Relaxed structures: CsYTe2

In CsYTe2, every Cs atom was replaced by K or Rb. Each began in the structure of CsYTe2, and the atoms and the lattice relaxed within its symmetry.

CsYTe2 (R3m), relaxed in PBEsol (Quantum ESPRESSO):
{"group": "R3m", "cell": {"a": 4.444, "c": 26.489}, "sites": [["Cs", "3a", 0, 0, 0], ["Te", "3a", 0, 0, 0.2291], ["Te", "3a", 0, 0, 0.4342], ["Y", "3a", 0, 0, 0.8315]]}

CsYTe2 (R3m), relaxed in SCAN (VASP):
{"group": "R3m", "cell": {"a": 4.523, "c": 26.938}, "sites": [["Cs", "3a", 0, 0, 0.9999], ["Te", "3a", 0, 0, 0.2282], ["Te", "3a", 0, 0, 0.4351], ["Y", "3a", 0, 0, 0.8315]]}

KYTe2 (R3m), relaxed in PBEsol (Quantum ESPRESSO):
{"group": "R3m", "cell": {"a": 4.393, "c": 24.707}, "sites": [["K", "3a", 0, 0, 0.9999], ["Te", "3a", 0, 0, 0.5715], ["Te", "3a", 0, 0, 0.7653], ["Y", "3a", 0, 0, 0.1687]]}

RbYTe2 (R3m), relaxed in PBEsol (Quantum ESPRESSO):
{"group": "R3m", "cell": {"a": 4.422, "c": 25.51}, "sites": [["Rb", "3a", 0, 0, 0], ["Te", "3a", 0, 0, 0.2319], ["Te", "3a", 0, 0, 0.4313], ["Y", "3a", 0, 0, 0.8314]]}

RbYTe2 (R3m), relaxed in SCAN (VASP):
{"group": "R3m", "cell": {"a": 4.495, "c": 25.812}, "sites": [["Rb", "3a", 0, 0, 0], ["Te", "3a", 0, 0, 0.2314], ["Te", "3a", 0, 0, 0.4318], ["Y", "3a", 0, 0, 0.8315]]}

RbYTe2 (R3m), held on the lattice of CsYTe2, relaxed in r2SCAN (VASP):
{"group": "R3m", "cell": {"a": 4.529, "c": 26.991}, "sites": [["Rb", "3a", 0, 0, 0], ["Te", "3a", 0, 0, 0.5663], ["Te", "3a", 0, 0, 0.7705], ["Y", "3a", 0, 0, 0.1685]]}

RbYTe2 (R3m), held on the lattice of CsYTe2, relaxed in PBEsol (Quantum ESPRESSO):
{"group": "R3m", "cell": {"a": 4.444, "c": 26.489}, "sites": [["Rb", "3a", 0, 0, 0], ["Te", "3a", 0, 0, 0.2303], ["Te", "3a", 0, 0, 0.4329], ["Y", "3a", 0, 0, 0.8315]]}
